Crystal record: AgNi2VS4 (P-42m)

The starting structure is a calculated one from the Open Quantum Materials Database.

Method
We optimised the atoms and lattice with plane-wave PBEsol in VASP, keeping the symmetry. For comparison we relaxed it with the machine-learned potential MACE-MPA-0.

Computing times, on virtual CPUs of a shared Intel Xeon server
Method | k-points | One run
PBEsol (VASP) | 8×8×7 | not given
v2-sregTM (VASP) | 8×8×7 | not given
r2SCAN (GPAW) | 8×8×7 | 7.4 min on 8 CPUs
HSE06 (VASP) | 6×6×6 | not given
MACE-MPA-0 | n/a | under 1 s on 1 CPU
PBEsol+DMFT (w2dynamics) | 6×6×6 | not given
One run is the wall time to compute the 8-atom cell from scratch, at fixed geometry with those k-points, plus any analysis of its bands, orbitals and charges, which differs between methods. HSE06 (VASP) takes its exact exchange from every second k-point along each axis. DMFT's k-points and times are for primitive cells, which can have fewer atoms, and one run covers its bands and all the iterations of its loop.

The formation energy's elemental references include the S8 molecule. The anisotropy is the energy with the spins across an axis, as a mean over such directions, less that with them along it. Here that axis is the crystal's main axis of symmetry. It is the spin-orbit part alone, with no dipolar or shape energy, for a perfectly ordered crystal at 0 K, from the magnetic force theorem on a finer k-mesh than the one listed (in the first method, 12×12×11). In tests on 17 metals, PBEsol gave the measured sign for 16, but came within a factor of two for only 10. A semiconductor whose gap it closes can get the wrong sign, as MnTe did. Bulk AgNi2VS4 was computed with parallel spins. At its relaxed geometry under PBEsol, the lower of two antiparallel starts ends within 15 meV per magnetic atom, so the true order is left open. The k-mesh alone can make changes of about 3% in the density of states, so its trend here is hardly resolved. A review of the runs doubts the spin moment per atom and density of states from LDA (GPAW), as the smearing may have much effect on the result. A review of the runs doubts the density of states from PBEsol (VASP) and v2-sregTM (VASP), as the average over energy may be far from the value at the Fermi level itself, and can even change the other way.

Properties
Method | Formation energy (eV/atom) | Spin moment per atom (μB) | Volume per atom (Å³) | Magnetocrystalline anisotropy (positive for an easy axis), in meV/atom
PBEsol | −0.568 | 0.20 | 19.64 | 0.026
MACE-MPA-0 | −0.520 | n/a | 21.01 | n/a

It has no band gap in PBEsol. LDA in the program GPAW disagrees on the spin moment per atom, giving 0.00 μB. Dynamical mean-field theory (PBEsol+DMFT in w2dynamics; U = 8.5 eV and J = 0.93 eV on Ni d; U = 4.9 eV and J = 0.64 eV on V d; a static U of 3 eV on S p) describes the paramagnet at 600 K. Such results depend on U and J, and some true Mott insulators stay metals. The paramagnet is a Fermi liquid. It has a mass enhancement of 1.8 and no large unscreened d moment.

Stability
At 0 K, MACE-MPA-0 finds no imaginary vibration in a supercell of 64 atoms.

Structure
The crystal is tetragonal (P-42m). Its primitive cell in extended XYZ format, in Å:
8
Lattice="-5.2579 0 0 0 -5.2579 0 0 0 5.6828" pbc="T T T"
S -1.318 -1.318 1.664
S -1.318 -3.94 4.019
S -3.94 -3.94 1.664
S -3.94 -1.318 4.019
V 0 0 2.841
Ni -2.629 0 2.841
Ni 0 -2.629 2.841
Ag 0 0 0